Relaxed structures from a DFT study of Sb on In's site in InP (F-43m)

They can include metastable forms, forms that only their symmetry keeps from distorting, and reference structures, such as a clean host or a free molecule. Many lattices were held, and may come from another functional.

A supercell with the defect (31 In, 32 P and 1 Sb atoms, charge +1, net moment 1 μB), relaxed in r2SCAN:
64
Lattice="0 11.8937 0 -11.8937 0 0 0 0 11.8937" pbc="T T T"
In -2.998 2.997 0.027
In -5.948 5.945 0
In 0 5.945 0
In -8.897 8.895 0.027
In -5.947 11.892 0
Sb -0.002 11.892 0.002
P -10.378 1.515 1.516
P -4.468 1.486 1.487
P -7.433 4.46 1.49
P -1.488 4.467 1.488
P -10.407 7.424 1.487
P -4.462 7.431 1.49
P -7.426 10.405 1.488
P -1.517 10.375 1.517
In -2.998 0.026 2.997
In -5.948 2.977 2.978
In -0.027 2.997 2.998
In -8.916 5.944 2.979
In -2.979 5.948 2.978
In -11.866 8.895 2.998
In -5.945 8.914 2.979
In -8.896 11.866 2.998
P -7.432 1.489 4.462
P -1.487 1.486 4.468
P -10.404 4.461 4.462
P -4.461 4.46 4.461
P -7.433 7.432 4.461
P -1.49 7.431 4.462
P -10.406 10.405 4.468
P -4.462 10.403 4.462
In -8.916 2.977 5.945
In -2.979 2.977 5.948
In -5.947 5.945 5.947
In 0 5.946 5.948
In -8.916 8.914 5.949
In -2.979 8.914 5.945
In -5.948 11.892 5.947
In 0 11.892 5.947
P -10.407 1.486 7.426
P -4.462 1.489 7.432
P -7.433 4.46 7.433
P -1.491 4.46 7.433
P -10.404 7.432 7.433
P -4.462 7.431 7.432
P -7.433 10.403 7.433
P -1.488 10.405 7.426
In -8.898 0.026 8.897
In -11.867 2.996 8.896
In -5.946 2.977 8.915
In -8.916 5.948 8.915
In -2.979 5.945 8.915
In -5.949 8.914 8.915
In -0.027 8.896 8.897
In -2.998 11.866 8.896
P -7.426 1.486 10.407
P -1.516 1.514 10.378
P -10.407 4.467 10.406
P -4.462 4.461 10.403
P -7.433 7.431 10.404
P -1.487 7.424 10.406
P -10.38 10.378 10.38
P -4.468 10.405 10.406
In -8.897 2.996 11.867
In -2.998 8.895 11.866

A supercell with the defect (107 In, 108 P and 1 Sb atoms, charge +1, net moment 1 μB), relaxed in r2SCAN:
216
Lattice="0 17.8406 0 -17.8406 0 0 0 0 17.8406" pbc="T T T"
In -11.879 -0.001 0.001
In -5.964 0 0
In -8.921 2.978 0
In -3.007 3.005 0.03
In -11.89 5.951 -0.002
In -5.953 5.953 0.001
In -0.001 5.962 0.001
In -14.863 8.919 0
In -8.919 8.921 -0.001
In -2.978 8.919 0
In -11.888 11.888 0.001
In 0 11.876 0
In -14.836 14.834 0.03
In -8.921 14.863 0
P -16.323 1.518 1.534
P -10.404 1.488 1.488
P -4.475 1.489 1.487
P -13.378 4.462 1.491
P -7.436 4.463 1.487
P -1.488 4.473 1.488
P -16.353 7.437 1.488
P -10.406 7.435 1.487
P -4.463 7.435 1.487
P -13.378 10.405 1.487
P -7.433 10.408 1.487
P -1.488 10.402 1.488
P -16.352 13.365 1.487
P -10.405 13.377 1.487
P -4.459 13.382 1.489
P -1.505 16.336 1.505
P -13.368 16.352 1.488
P -7.438 16.353 1.488
In -8.921 0 2.978
In -2.997 0.034 2.997
In -11.887 2.975 2.975
In -5.959 2.982 2.983
In -0.03 3.005 3.007
In -14.866 5.954 2.975
In -8.921 5.951 2.976
In -2.982 5.958 2.982
In -11.89 8.92 2.976
In -5.949 8.923 2.976
In 0 8.919 2.978
In -14.858 11.881 2.983
In -8.918 11.892 2.976
In -2.972 11.889 2.973
In -17.807 14.844 2.997
In -11.883 14.858 2.982
In -5.952 14.868 2.973
In -14.836 17.81 3.007
P -13.375 1.493 4.466
P -7.437 1.487 4.463
P -1.488 1.489 4.476
P -16.348 4.466 4.466
P -10.406 4.462 4.461
P -4.462 4.462 4.462
P -13.378 7.435 4.461
P -7.434 7.435 4.461
P -1.487 7.435 4.463
P -16.354 10.404 4.463
P -10.405 10.407 4.461
P -4.46 10.409 4.46
P -13.379 13.378 4.462
P -7.432 13.381 4.46
P -1.489 13.382 4.459
P -16.352 16.353 4.476
P -10.405 16.353 4.463
P -4.459 16.352 4.459
In -5.949 0.003 5.949
In -11.892 5.949 5.949
In -5.95 5.95 5.95
In -8.919 8.921 5.949
In -2.976 8.923 5.949
In -17.838 11.892 5.949
In -11.89 11.891 5.95
In -5.947 11.894 5.947
In -8.918 14.865 5.949
In -11.888 -0.001 5.953
In 0 0.001 5.964
In -14.866 2.975 5.955
In -8.922 2.976 5.95
In -2.983 2.982 5.96
In -0.001 5.953 5.953
In -14.864 8.919 5.951
In -14.858 14.858 5.96
In -2.972 14.868 5.952
P -16.352 1.489 7.438
P -10.406 1.488 7.436
P -4.463 1.487 7.437
P -13.379 4.462 7.435
P -7.434 4.462 7.434
P -1.487 4.463 7.436
P -16.352 7.434 7.436
P -10.406 7.435 7.434
P -4.461 7.435 7.434
P -13.379 10.406 7.434
P -7.432 10.408 7.432
P -1.487 10.408 7.433
P -16.354 13.377 7.437
P -10.405 13.38 7.433
P -4.46 13.381 7.432
P -13.377 16.354 7.436
P -7.433 16.354 7.433
P -1.488 16.353 7.438
In -14.863 0 8.921
In -8.919 0.001 8.919
In -2.978 0 8.921
In -11.892 2.976 8.921
In -5.951 2.976 8.922
In 0 2.978 8.921
In -14.864 5.949 8.921
In -8.92 5.949 8.92
In -2.976 5.951 8.921
In -11.891 8.92 8.92
In -5.949 8.921 8.919
In 0.001 8.921 8.919
In -14.864 11.89 8.922
In -8.919 11.892 8.919
In -2.976 11.892 8.918
In -11.89 14.865 8.921
In -5.949 14.865 8.918
In 0 14.863 8.921
P -13.379 1.487 10.407
P -7.436 1.488 10.406
P -1.488 1.488 10.404
P -16.354 4.462 10.407
P -10.407 4.462 10.407
P -4.461 4.462 10.406
P -13.379 7.434 10.407
P -7.434 7.435 10.406
P -1.487 7.435 10.406
P -16.352 10.405 10.406
P -10.406 10.407 10.406
P -4.461 10.407 10.405
P -13.378 13.379 10.406
P -7.434 13.38 10.405
P -1.487 13.377 10.405
P -16.352 16.352 10.404
P -10.406 16.354 10.406
P -4.463 16.353 10.405
In -11.89 0.002 11.89
In -5.953 -0.001 11.888
In -0.001 -0.001 11.879
In -14.861 2.979 11.887
In -8.921 2.976 11.892
In -2.975 2.975 11.887
In -11.891 5.949 11.891
In -5.949 5.949 11.892
In 0.002 5.951 11.89
In -14.864 8.919 11.892
In -8.92 8.92 11.891
In -2.976 8.92 11.89
In -11.892 11.891 11.892
In -5.95 11.891 11.89
In -0.001 11.888 11.888
In -14.865 14.866 11.887
In -8.921 14.865 11.89
In -2.982 14.858 11.883
P -16.356 1.485 13.372
P -10.407 1.487 13.379
P -4.466 1.493 13.375
P -13.38 4.461 13.38
P -7.435 4.462 13.379
P -1.492 4.463 13.378
P -16.354 7.434 13.379
P -10.407 7.434 13.379
P -4.461 7.435 13.378
P -13.379 10.406 13.379
P -7.434 10.406 13.379
P -1.487 10.405 13.377
P -16.348 13.375 13.375
P -10.406 13.379 13.378
P -4.462 13.378 13.379
P -13.378 16.349 13.378
P -7.436 16.354 13.378
P -1.488 16.352 13.368
In -14.844 0.022 14.844
In -17.818 2.996 14.844
In -0.03 14.834 14.836
In -3.007 17.81 14.836
In -8.921 0 14.863
In -11.887 2.979 14.862
In -5.955 2.975 14.866
In -8.921 5.949 14.865
In -14.861 5.953 14.861
In -2.975 5.954 14.866
In -11.892 8.919 14.864
In -5.951 8.919 14.864
In 0 8.919 14.863
In -14.866 11.886 14.866
In -8.922 11.89 14.864
In -2.983 11.881 14.858
In -11.887 14.866 14.866
In -5.96 14.858 14.858
P -1.534 1.518 16.323
P -4.466 4.466 16.348
P -13.375 13.375 16.348
P -16.323 16.308 16.323
P -13.373 1.485 16.356
P -7.438 1.489 16.352
P -16.356 4.468 16.355
P -10.407 4.462 16.354
P -13.379 7.434 16.354
P -7.436 7.434 16.352
P -1.488 7.437 16.352
P -16.352 10.402 16.352
P -10.406 10.405 16.352
P -4.463 10.404 16.354
P -7.437 13.377 16.354
P -1.488 13.365 16.352
P -10.404 16.352 16.353
P -4.475 16.353 16.352
Sb -17.834 0.007 17.834
In -14.845 2.997 17.818
In -5.949 11.892 17.838
In -2.996 14.844 17.807

A supercell with the defect (31 In, 32 P and 1 Sb atoms, charge +1, net moment 1 μB), relaxed in HSE06 with r2SCAN's correction to the forces for the k-mesh:
64
Lattice="0 11.8446 0 -11.8446 0 0 0 0 11.8446" pbc="T T T"
In -2.988 2.984 0.029
In -5.921 5.923 0.001
In -0.002 5.919 0.002
In -8.86 8.856 0.029
In -5.925 11.842 0.002
P -10.338 1.507 1.511
P -4.451 1.482 1.48
P -7.4 4.445 1.483
P -1.481 4.449 1.482
P -10.363 7.394 1.481
P -4.438 7.406 1.481
P -1.495 10.349 1.494
P -7.395 10.363 1.482
In -2.982 0.029 2.981
In -5.925 2.966 2.968
In -0.028 2.984 2.989
In -8.879 5.919 2.968
In -2.967 5.925 2.967
In -11.816 8.863 2.982
In -5.92 8.878 2.967
In -8.86 11.816 2.988
P -7.401 1.485 4.443
P -10.359 4.444 4.444
P -4.442 4.444 4.442
P -7.4 7.403 4.442
P -1.481 7.406 4.438
P -4.438 10.363 4.438
P -1.481 1.482 4.451
P -10.362 10.364 4.45
In -8.881 2.964 5.924
In -2.968 2.966 5.926
In -5.924 5.92 5.924
In -0.002 5.923 5.922
In -8.879 8.877 5.926
In -2.967 8.877 5.92
In -5.922 11.843 5.921
In -0.002 11.842 5.925
P -10.364 1.48 7.396
P -4.444 1.485 7.401
P -7.402 4.442 7.402
P -1.483 4.444 7.4
P -10.36 7.402 7.401
P -4.442 7.403 7.4
P -7.401 10.363 7.401
P -1.482 10.363 7.395
In -8.863 0.024 8.863
In -11.821 2.983 8.862
In -5.923 2.964 8.881
In -8.881 5.921 8.881
In -2.968 5.919 8.879
In -5.926 8.877 8.878
In -0.029 8.857 8.861
In -2.989 11.816 8.86
P -1.511 1.506 10.338
P -10.339 10.334 10.339
P -7.396 1.481 10.364
P -10.364 4.448 10.364
P -4.443 4.444 10.36
P -7.401 7.402 10.359
P -1.481 7.394 10.363
P -4.451 10.364 10.362
Sb -11.839 0.006 11.839
In -8.862 2.983 11.821
In -2.982 8.863 11.816

A supercell with the defect (31 In, 32 P and 1 Sb atoms, charge +1, net moment 1 μB), relaxed in PBEsol with r2SCAN's correction to the forces for the k-mesh:
64
Lattice="0 11.8636 0 -11.8636 0 0 0 0 11.8636" pbc="T T T"
In -5.932 0 0
Sb 0 0 0
In -2.988 2.988 0.029
In -5.932 5.932 -0.001
In 0 5.931 0
In -8.876 8.874 0.029
P -10.356 1.507 1.509
P -4.457 1.485 1.483
P -7.413 4.451 1.485
P -1.481 4.459 1.483
P -10.378 7.406 1.483
P -4.448 7.416 1.485
P -7.404 10.381 1.482
P -1.507 10.356 1.506
In -2.988 0.027 2.988
In -5.935 2.97 2.972
In -0.028 2.987 2.99
In -8.893 5.928 2.973
In -2.972 5.933 2.972
In -11.836 8.875 2.989
In -5.93 8.892 2.972
In -8.875 11.835 2.989
P -7.414 1.488 4.449
P -10.376 4.449 4.449
P -4.449 4.451 4.449
P -7.413 7.415 4.449
P -1.485 7.416 4.448
P -4.448 10.379 4.448
P -1.483 1.485 4.457
P -10.378 10.381 4.457
In -5.931 0.001 5.932
In 0 0 5.932
In -8.894 2.97 5.932
In -2.972 2.97 5.936
In -5.932 5.931 5.932
In 0.001 5.932 5.932
In -8.894 8.891 5.936
In -2.972 8.892 5.931
P -10.379 1.484 7.406
P -4.449 1.488 7.414
P -7.412 4.451 7.413
P -1.485 4.451 7.413
P -10.376 7.415 7.415
P -4.449 7.415 7.413
P -7.413 10.38 7.412
P -1.482 10.381 7.404
In -8.878 0.025 8.878
In -11.839 2.986 8.877
In -5.932 2.97 8.895
In -8.894 5.931 8.894
In -2.973 5.928 8.893
In -5.937 8.892 8.893
In -0.029 8.875 8.877
In -2.989 11.835 8.875
P -7.407 1.484 10.379
P -1.509 1.507 10.356
P -4.448 4.449 10.376
P -10.38 4.457 10.379
P -7.415 7.415 10.376
P -1.483 7.406 10.378
P -10.357 10.355 10.357
P -4.458 10.381 10.378
In -8.878 2.986 11.839
In -2.99 8.875 11.835
